Relaxed structures: CsCdZn3As3

In CsCdZn3As3, every Cd atom was replaced by Mg or Hg. Each began in the structure of CsCdZn3As3, and the atoms and the lattice relaxed within its symmetry.

CsHgZn3As3 (Pmm2), unstable to distortion according to a learned potential, relaxed in r2SCAN+rVV10:
{"group": "Pmm2", "cell": {"a": 4.219, "b": 4.318, "c": 10.551}, "sites": [["As", "1a", 0, 0, 0.5195], ["As", "1d", 0.5, 0.5, 0.2081], ["As", "1d", 0.5, 0.5, 0.788], ["Cs", "1a", 0, 0, 0.999], ["Hg", "1c", 0.5, 0, 0.3507], ["Zn", "1b", 0, 0.5, 0.3432], ["Zn", "1b", 0, 0.5, 0.6588], ["Zn", "1c", 0.5, 0, 0.6673]]}
